Relaxed structures: PbSi4CGe4

Hydrostatic pressure was applied to PbSi4CGe4. The atoms and the lattice relaxed at each pressure.

PbSi4CGe4 (R3m), unstable to distortion according to a learned potential, relaxed in rev-vdW-DF2 (Quantum ESPRESSO):
{"group": "R3m", "cell": {"a": 3.569, "c": 56.891}, "sites": [["C", "3a", 0, 0, 0.1334], ["Ge", "3a", 0, 0, 0.3562], ["Ge", "3a", 0, 0, 0.5665], ["Ge", "3a", 0, 0, 0.7498], ["Ge", "3a", 0, 0, 0.9627], ["Pb", "3a", 0, 0, 0.1769], ["Si", "3a", 0, 0, 0.0045], ["Si", "3a", 0, 0, 0.3979], ["Si", "3a", 0, 0, 0.6095], ["Si", "3a", 0, 0, 0.7926]]}

PbSi4CGe4 (R3m), unstable to distortion according to a learned potential, relaxed in PBE+rVV10L (VASP):
{"group": "R3m", "cell": {"a": 3.576, "c": 57.116}, "sites": [["C", "3a", 0, 0, 0.8663], ["Ge", "3a", 0, 0, 0.0378], ["Ge", "3a", 0, 0, 0.2497], ["Ge", "3a", 0, 0, 0.4341], ["Ge", "3a", 0, 0, 0.6438], ["Pb", "3a", 0, 0, 0.8225], ["Si", "3a", 0, 0, 0.2069], ["Si", "3a", 0, 0, 0.3911], ["Si", "3a", 0, 0, 0.602], ["Si", "3a", 0, 0, 0.9959]]}

PbSi4CGe4 (R3m), at 2 GPa, relaxed in rev-vdW-DF2 (Quantum ESPRESSO):
{"group": "R3m", "cell": {"a": 3.527, "c": 56.247}, "sites": [["C", "3a", 0, 0, 0.8659], ["Ge", "3a", 0, 0, 0.038], ["Ge", "3a", 0, 0, 0.2496], ["Ge", "3a", 0, 0, 0.4347], ["Ge", "3a", 0, 0, 0.6438], ["Pb", "3a", 0, 0, 0.8219], ["Si", "3a", 0, 0, 0.2066], ["Si", "3a", 0, 0, 0.3915], ["Si", "3a", 0, 0, 0.602], ["Si", "3a", 0, 0, 0.996]]}

PbSi4CGe4 (R3m), at 2 GPa, relaxed in PBE+rVV10L (VASP):
{"group": "R3m", "cell": {"a": 3.532, "c": 56.544}, "sites": [["C", "3a", 0, 0, 0.1344], ["Ge", "3a", 0, 0, 0.3562], ["Ge", "3a", 0, 0, 0.5646], ["Ge", "3a", 0, 0, 0.751], ["Ge", "3a", 0, 0, 0.9616], ["Pb", "3a", 0, 0, 0.1786], ["Si", "3a", 0, 0, 0.0036], ["Si", "3a", 0, 0, 0.3981], ["Si", "3a", 0, 0, 0.6078], ["Si", "3a", 0, 0, 0.7941]]}

PbSi4CGe4 (R3m), at 4 GPa, relaxed in rev-vdW-DF2 (Quantum ESPRESSO):
{"group": "R3m", "cell": {"a": 3.488, "c": 55.813}, "sites": [["C", "3a", 0, 0, 0.1346], ["Ge", "3a", 0, 0, 0.3562], ["Ge", "3a", 0, 0, 0.5643], ["Ge", "3a", 0, 0, 0.7511], ["Ge", "3a", 0, 0, 0.9615], ["Pb", "3a", 0, 0, 0.1789], ["Si", "3a", 0, 0, 0.0035], ["Si", "3a", 0, 0, 0.3981], ["Si", "3a", 0, 0, 0.6076], ["Si", "3a", 0, 0, 0.7942]]}

PbSi4CGe4 (R3m), at 4 GPa, relaxed in PBE+rVV10L (VASP):
{"group": "R3m", "cell": {"a": 3.484, "c": 56.188}, "sites": [["C", "3a", 0, 0, 0.135], ["Ge", "3a", 0, 0, 0.3563], ["Ge", "3a", 0, 0, 0.5634], ["Ge", "3a", 0, 0, 0.7518], ["Ge", "3a", 0, 0, 0.961], ["Pb", "3a", 0, 0, 0.1797], ["Si", "3a", 0, 0, 0.003], ["Si", "3a", 0, 0, 0.3983], ["Si", "3a", 0, 0, 0.6065], ["Si", "3a", 0, 0, 0.7951]]}

PbSi4CGe4 (R3m), at 6 GPa, relaxed in rev-vdW-DF2 (Quantum ESPRESSO):
{"group": "R3m", "cell": {"a": 3.448, "c": 55.503}, "sites": [["C", "3a", 0, 0, 0.135], ["Ge", "3a", 0, 0, 0.3563], ["Ge", "3a", 0, 0, 0.5634], ["Ge", "3a", 0, 0, 0.7517], ["Ge", "3a", 0, 0, 0.9611], ["Pb", "3a", 0, 0, 0.1797], ["Si", "3a", 0, 0, 0.003], ["Si", "3a", 0, 0, 0.3982], ["Si", "3a", 0, 0, 0.6066], ["Si", "3a", 0, 0, 0.7949]]}

PbSi4CGe4 (R3m), at 6 GPa, relaxed in PBE+rVV10L (VASP):
{"group": "R3m", "cell": {"a": 3.437, "c": 55.991}, "sites": [["C", "3a", 0, 0, 0.1355], ["Ge", "3a", 0, 0, 0.3564], ["Ge", "3a", 0, 0, 0.5624], ["Ge", "3a", 0, 0, 0.7526], ["Ge", "3a", 0, 0, 0.9605], ["Pb", "3a", 0, 0, 0.1805], ["Si", "3a", 0, 0, 0.0025], ["Si", "3a", 0, 0, 0.3983], ["Si", "3a", 0, 0, 0.6054], ["Si", "3a", 0, 0, 0.796]]}
